Relaxed structures: Ge2SSe

A uniaxial stress strained Ge2SSe along [100]. Positive strain is tensile. Indices refer to the conventional cell of the ordered crystal (P21/m). The atoms and the rest of the lattice relaxed, so that the only stress is the imposed one.

Ge2SSe (P21/m), -0.8% uniaxial strain along [100], relaxed in rev-vdW-DF2 (VASP):
{"group": "P2_1/m", "cell": {"a": 4.321, "b": 3.802, "c": 10.762, "beta": 90.56}, "sites": [["Ge", "2e", 0.1039, 0.25, 0.868], ["Ge", "2e", 0.3669, 0.25, 0.3849], ["S", "2e", 0.0008, 0.25, 0.6438], ["Se", "2e", 0.492, 0.25, 0.1495]]}

Ge2SSe (P21/m), -1.6% uniaxial strain along [100], relaxed in rev-vdW-DF2 (VASP):
{"group": "P2_1/m", "cell": {"a": 4.286, "b": 3.814, "c": 10.777, "beta": 90.54}, "sites": [["Ge", "2e", 0.1012, 0.25, 0.8676], ["Ge", "2e", 0.3692, 0.25, 0.3843], ["S", "2e", 0.0013, 0.25, 0.6436], ["Se", "2e", 0.4914, 0.25, 0.1491]]}

Ge2SSe (P21/m), -2.4% uniaxial strain along [100], relaxed in rev-vdW-DF2 (VASP):
{"group": "P2_1/m", "cell": {"a": 4.251, "b": 3.827, "c": 10.793, "beta": 90.53}, "sites": [["Ge", "2e", 0.0991, 0.25, 0.8671], ["Ge", "2e", 0.3713, 0.25, 0.3838], ["S", "2e", 0.0022, 0.25, 0.6434], ["Se", "2e", 0.4904, 0.25, 0.1488]]}

Ge2SSe (P21/m), -2.4% uniaxial strain along [100], other dimensions held, relaxed in rev-vdW-DF2 (VASP):
{"group": "P2_1/m", "cell": {"a": 4.251, "b": 3.789, "c": 10.752, "beta": 90.61}, "sites": [["Ge", "2e", 0.0994, 0.25, 0.8684], ["Ge", "2e", 0.3715, 0.25, 0.3848], ["S", "2e", 0.003, 0.25, 0.6435], ["Se", "2e", 0.4894, 0.25, 0.1487]]}
